Computed properties of C4H7N3Se2 (P21/c)

C4H7N3Se2 was modelled from C4H7N3O2 (P21/c) by replacing O by Se.

How was it computed?
Structure relaxed by HSE06+D3 in the program VASP. Relaxed separately: r2SCAN+D3(BJ) (our DFT code).

Computing times, on virtual CPUs of a shared AMD EPYC server
Method | k-points | One run
HSE06+D3 (VASP) | 3×2×2 | not given
r2SCAN+D3(BJ) (our DFT code) | 4×3×2 | 2 min on 2 CPUs
rMS-RPBEl (VASP) | 4×3×2 | not given
r2SCAN+rVV10 (our DFT code) | 4×3×2 | 63 s on 8 CPUs
DD-RSH-CAM (our DFT code) | 2×2×1 | 1.7 min on 2 CPUs
One run is the wall time to compute the 64-atom cell from scratch, at fixed geometry with those k-points, plus any analysis of its bands, orbitals and charges, which differs between methods. One run of DD-RSH-CAM (our DFT code) leaves out the run for its permittivity. Semilocal runs correct the energies, forces and stresses of HSE06+D3 (VASP) for a coarse k-mesh, and a single run's time leaves them out.

An atom moved by 1.2 Å as the cell relaxed, so its bonds may not be those that it was built with. The formation energy's elemental references include diamond-cubic C. HSE06+D3 (VASP): In tests on layered crystals, this functional mostly had a layer's own lattice within 1%, but put the layers 2 to 3% too far apart. The HSE06+D3 k-mesh is coarse, which can put its gap about 0.05 eV off.

What does the calculation predict?
Property | HSE06+D3 | r2SCAN+D3(BJ)
Band gap (eV) | 1.90 | 1.09
Formation energy (eV/atom) | n/a | 0.026
Volume per atom (Å³) | 11.86 | 11.64
Harmonic-mean electron mass (m_e) | 0.590 | 0.565

In HSE06+D3 the gap is direct. The hybrid DD-RSH-CAM in our DFT code disagrees on the band gap, giving 3.04 eV. The machine-learned potential SevenNet-0+D3(BJ) has no result, as it relaxes the crystal to another structure.

What is known of its stability?
At 0 K, rVV10 in our DFT code finds no imaginary vibration at the zone centre. In r2SCAN+D3(BJ) it is unstable against its elements.

Where are the atoms?
Monoclinic, P21/c (No. 14), with a = 6.058 Å, b = 8.801 Å, c = 14.232 Å, β = 90.2°
H 4e (0.412, 0.650, 0.0421), 4e (0.511, 0.399, 0.3486), 4e (0.328, 0.940, 0.0497), 4e (0.242, 0.004, 0.1613), 4e (0.044, 0.319, 0.4740), 4e (0.128, 0.377, 0.3597), 4e (0.139, 0.182, 0.3918)
C 4e (0.312, 0.523, 0.1559), 4e (0.188, 0.767, 0.1357), 4e (0.322, 0.911, 0.1243), 4e (0.047, 0.288, 0.3998)
N 4e (0.177, 0.708, 0.2350), 4e (0.242, 0.557, 0.2386), 4e (0.292, 0.636, 0.0904)
Se 4e (0.786, 0.317, 0.1589), 4e (0.401, 0.324, 0.1223)